Relaxed structures: La5GeSi2

One point defect at a time was put into La5GeSi2: Si vacancy; Si-on-Ge antisite; La vacancy (14-fold site). The perfect cell has 32 atoms. Its lattice was held, and the atoms relaxed.

La5GeSi2 (Fmmm), relaxed in r2SCAN (VASP):
{"group": "Fmmm", "cell": {"a": 11.41, "b": 11.41, "c": 13.917}, "sites": [["Ge", "8f", 0.25, 0.25, 0.25], ["La", "8e", 0.25, 0.25, 0], ["La", "16m", 0, 0.1785, 0.3536], ["La", "16n", 0.1783, 0, 0.1467], ["Si", "8g", 0.1133, 0, 0.5], ["Si", "8h", 0, 0.1132, 0]]}

La5GeSi2 (Fmmm), relaxed in PBEsol (GPAW):
{"group": "Fmmm", "cell": {"a": 11.24, "b": 11.24, "c": 13.621}, "sites": [["Ge", "8f", 0.25, 0.25, 0.25], ["La", "8e", 0.25, 0.25, 0], ["La", "16m", 0, 0.1793, 0.3522], ["La", "16n", 0.1791, 0, 0.148], ["Si", "8g", 0.1129, 0, 0.5], ["Si", "8h", 0, 0.1129, 0]]}

A neutral Si vacancy in La5GeSi2 (Fmmm), 32-atom cell, relaxed in r2SCAN (VASP):
{"group": "Cmm2", "cell": {"a": 11.41, "b": 13.917, "c": 11.41}, "sites": [["Ge", "4c", 0.25, 0.25, 0.503], ["Ge", "4c", 0.25, 0.25, 0.9984], ["La", "4d", 0.2427, 0, 0.004], ["La", "4d", 0.2484, 0, 0.5034], ["La", "4e", 0, 0.1459, 0.5754], ["La", "4e", 0, 0.1482, 0.9273], ["La", "4e", 0, 0.349, 0.0808], ["La", "4e", 0, 0.3501, 0.4204], ["La", "8f", 0.1704, 0.3562, 0.7475], ["La", "8f", 0.1792, 0.1457, 0.2495], ["Si", "2a", 0, 0, 0.1367], ["Si", "2a", 0, 0, 0.3629], ["Si", "2b", 0, 0.5, 0.6197], ["Si", "4d", 0.1128, 0.5, 0.2491], ["Si", "4d", 0.1159, 0, 0.753]]}

A neutral Si vacancy in La5GeSi2 (Fmmm), 32-atom cell, relaxed in PBEsol (GPAW):
{"group": "Cmm2", "cell": {"a": 11.24, "b": 13.621, "c": 11.24}, "sites": [["Ge", "4c", 0.25, 0.25, 0.5029], ["Ge", "4c", 0.25, 0.25, 0.998], ["La", "4d", 0.2417, 0, 0.0045], ["La", "4d", 0.2484, 0, 0.5025], ["La", "4e", 0, 0.1481, 0.5743], ["La", "4e", 0, 0.1492, 0.9287], ["La", "4e", 0, 0.3489, 0.4215], ["La", "4e", 0, 0.349, 0.0785], ["La", "8f", 0.1729, 0.3551, 0.7474], ["La", "8f", 0.1798, 0.1474, 0.2497], ["Si", "2a", 0, 0, 0.1375], ["Si", "2a", 0, 0, 0.3629], ["Si", "2b", 0, 0.5, 0.6227], ["Si", "4d", 0.1127, 0.5, 0.2494], ["Si", "4d", 0.114, 0, 0.7526]]}

A neutral Si-on-Ge antisite in La5GeSi2 (Fmmm), 32-atom cell, relaxed in r2SCAN (VASP):
{"group": "C222", "cell": {"a": 11.41, "b": 13.917, "c": 11.41}, "sites": [["Ge", "2b", 0, 0.5, 0], ["Ge", "2c", 0, 0.5, 0.5], ["Ge", "2d", 0, 0, 0.5], ["La", "4g", 0, 0.2257, 0], ["La", "4h", 0, 0.2717, 0.5], ["La", "8l", 0.0722, 0.3952, 0.2455], ["La", "8l", 0.0726, 0.104, 0.2533], ["La", "8l", 0.2461, 0.1047, 0.5722], ["La", "8l", 0.2466, 0.3955, 0.9276], ["Si", "2a", 0, 0, 0], ["Si", "4k", 0.25, 0.25, 0.1366], ["Si", "4k", 0.25, 0.25, 0.3631], ["Si", "8l", 0.1367, 0.25, 0.7498]]}

A neutral Si-on-Ge antisite in La5GeSi2 (Fmmm), 32-atom cell, relaxed in PBEsol (GPAW):
{"group": "C222", "cell": {"a": 11.24, "b": 13.621, "c": 11.24}, "sites": [["Ge", "2b", 0, 0.5, 0], ["Ge", "2c", 0, 0.5, 0.5], ["Ge", "2d", 0, 0, 0.5], ["La", "4g", 0, 0.2308, 0], ["La", "4h", 0, 0.2662, 0.5], ["La", "8l", 0.0713, 0.3971, 0.2471], ["La", "8l", 0.0715, 0.1023, 0.2518], ["La", "8l", 0.2474, 0.1028, 0.5712], ["La", "8l", 0.2479, 0.3973, 0.9288], ["Si", "2a", 0, 0, 0], ["Si", "4k", 0.25, 0.25, 0.137], ["Si", "4k", 0.25, 0.25, 0.3627], ["Si", "8l", 0.1371, 0.25, 0.7499]]}

A neutral La vacancy (14-fold site) in La5GeSi2 (Fmmm), 32-atom cell, relaxed in r2SCAN (VASP):
{"group": "C2/m", "cell": {"a": 11.41, "b": 13.917, "c": 11.41, "beta": 90.0}, "sites": [["Ge", "4g", 0, 0.2636, 0], ["Ge", "4h", 0, 0.2454, 0.5], ["La", "2b", 0, 0.5, 0], ["La", "2c", 0, 0, 0.5], ["La", "2d", 0, 0.5, 0.5], ["La", "8j", 0.0691, 0.3517, 0.7485], ["La", "8j", 0.0708, 0.1402, 0.2373], ["La", "8j", 0.2367, 0.1407, 0.9308], ["La", "8j", 0.2492, 0.3525, 0.429], ["Si", "4i", 0.139, 0.5, 0.2501], ["Si", "4i", 0.1406, 0, 0.7408], ["Si", "4i", 0.2402, 0.5, 0.8576], ["Si", "4i", 0.2492, 0.5, 0.6372]]}

A neutral La vacancy (14-fold site) in La5GeSi2 (Fmmm), 32-atom cell, relaxed in PBEsol (GPAW):
{"group": "C2/m", "cell": {"a": 11.24, "b": 13.621, "c": 11.24, "beta": 90.0}, "sites": [["Ge", "4g", 0, 0.2629, 0], ["Ge", "4h", 0, 0.2448, 0.5], ["La", "2b", 0, 0.5, 0], ["La", "2c", 0, 0, 0.5], ["La", "2d", 0, 0.5, 0.5], ["La", "8j", 0.0693, 0.3501, 0.7476], ["La", "8j", 0.0698, 0.1416, 0.2385], ["La", "8j", 0.2382, 0.1423, 0.9316], ["La", "8j", 0.2484, 0.3514, 0.4292], ["Si", "4i", 0.1379, 0.5, 0.2496], ["Si", "4i", 0.141, 0, 0.7423], ["Si", "4i", 0.2412, 0.5, 0.8579], ["Si", "4i", 0.2492, 0.5, 0.6369]]}
